Crystal record: YPd3Au4 (Immm)

The starting structure is a calculated one from the Alexandria database (agm006054502).

r2SCAN: meta-GGA DFT (our DFT code), gave the structure
HSE06: hybrid DFT (our DFT code), at the r2SCAN geometry
PBEsol: plane-wave DFT (our DFT code), relaxed for itself
PET-OMat-S: machine-learned potential, relaxed for itself

Computing times, on virtual CPUs of a shared AMD EPYC server
Method | k-points | One run
r2SCAN (our DFT code) | 9×9×9 | 2 min on 1 CPU
r2SCAN (VASP) | 9×9×9 | not given
PBEsol (our DFT code) | 9×9×9 | 78 s on 1 CPU
TM (VASP) | 9×9×9 | not given
r2SCAN+SOC (our DFT code) | 9×9×9 | 86 s on 4 CPUs
HSE06 (our DFT code) | 9×9×9 | 61 s on 16 CPUs
PET-OMat-S | n/a | under 1 s on 1 CPU
One run is the wall time to compute the 8-atom cell from scratch, at fixed geometry with those k-points, plus any analysis of its bands, orbitals and charges, which differs between methods.

HSE06 tends to make a metal's bands too wide and its moments too large, so a GGA is often nearer to measurement. The density of states is a broadened average over interpolated bands, and can be 20% or more from the value at the Fermi level itself.

Orthorhombic, Immm (No. 71), with a = 3.985 Å, b = 4.149 Å, c = 16.841 Å
Y 2a (0, 0, 0)
Pd 2c (0, 0, 1/2), 4j (1/2, 0, 0.1261)
Au 4i (0, 0, 0.2537), 4j (0, 1/2, 0.1255)

Property | Method and value
Formation energy (eV/atom) | r2SCAN gives −0.498, PBEsol gives −0.467, PET-OMat-S gives −0.485
Volume per atom (Å³) | r2SCAN gives 17.40, PBEsol gives 16.88, PET-OMat-S gives 17.77
Bulk modulus (GPa) | PBEsol gives 159, PET-OMat-S gives 128
Density of states at E_F (states/eV per atom) | r2SCAN gives 0.35, HSE06 gives 0.28, PBEsol gives 0.41
Shear modulus (GPa) | PBEsol gives 42, PET-OMat-S gives 36
Debye temperature from elasticity (K) | PBEsol gives 221, PET-OMat-S gives 207
Highest phonon at Γ (cm⁻¹) | PBEsol gives 190, PET-OMat-S gives 175

It has no band gap in r2SCAN. It has none in HSE06 either.

At 0 K, PBEsol finds no imaginary vibration at the zone centre.